Relaxed structures: Mn3SnC

In Mn3SnC, every Mn atom was replaced by Sc, Co or W. Each began in the structure of Mn3SnC, and the atoms and the lattice relaxed within its symmetry.

W3SnC (Pm-3m), unstable to distortion according to a learned potential, relaxed in r2SCAN (VASP):
{"group": "Pm-3m", "cell": {"a": 4.197}, "sites": [["C", "1b", 0.5, 0.5, 0.5], ["Sn", "1a", 0, 0, 0], ["W", "3c", 0, 0.5, 0.5]]}

W3SnC (Pm-3m), held on the lattice of Mn3SnC, relaxed in PBEsol (VASP):
{"group": "Pm-3m", "cell": {"a": 3.842}, "sites": [["C", "1b", 0.5, 0.5, 0.5], ["Sn", "1a", 0, 0, 0], ["W", "3c", 0, 0.5, 0.5]]}
